Crystal record: In2Ga2Sb3As (Cm)

This crystal was built from Ga4P3As (Cm; itself made from GaP by substitution) by replacing P by Sb, then making a 1 + 1 superlattice of Ga and In (100) planes ({0001} on the underlying hexagonal axes).

PBE: plane-wave DFT (VASP), gave the structure
MACE-MPA-0+D3(BJ): machine-learned potential, relaxed for itself

Computing times, on virtual CPUs of a shared server
Method | k-points | One run
PBE (VASP) | 5×4×5 | 4 min on 1 CPU
SCAN (VASP) | 5×4×5 | 6.2 min on 4 CPUs
MACE-MPA-0+D3(BJ) | n/a | under 1 s on 1 CPU
One run is the wall time to compute the 8-atom cell from scratch, at fixed geometry with those k-points, plus any analysis of its bands, orbitals and charges, which differs between methods.

data_In2Ga2Sb3As
_symmetry_space_group_name_H-M 'Cm'
_symmetry_Int_Tables_number 8
_cell_length_a 16.571
_cell_length_b 4.464
_cell_length_c 7.697
_cell_angle_alpha 90
_cell_angle_beta 117.64
_cell_angle_gamma 90
loop_
_atom_site_label
_atom_site_fract_x
_atom_site_fract_y
_atom_site_fract_z
Sb1 0.0536 0 0.7219
Sb2 0.8195 0 0.1499
Sb3 0.5601 0 0.2277
In1 0.2492 0 0.9035
Ga1 0.0011 0 0.3333
In2 0.7563 0 0.4335
Ga2 0.4926 0 0.8288
As1 0.3195 0 0.6534

At 0 K, MACE-MPA-0+D3(BJ) finds no imaginary vibration in a supercell of 16 atoms.

Method | Formation energy (eV/atom) | Volume per atom (Å³) | Bulk modulus (GPa)
PBE | −0.144 | 31.52 | n/a
MACE-MPA-0+D3(BJ) | −0.107 | 30.17 | 50

It has no band gap in PBE.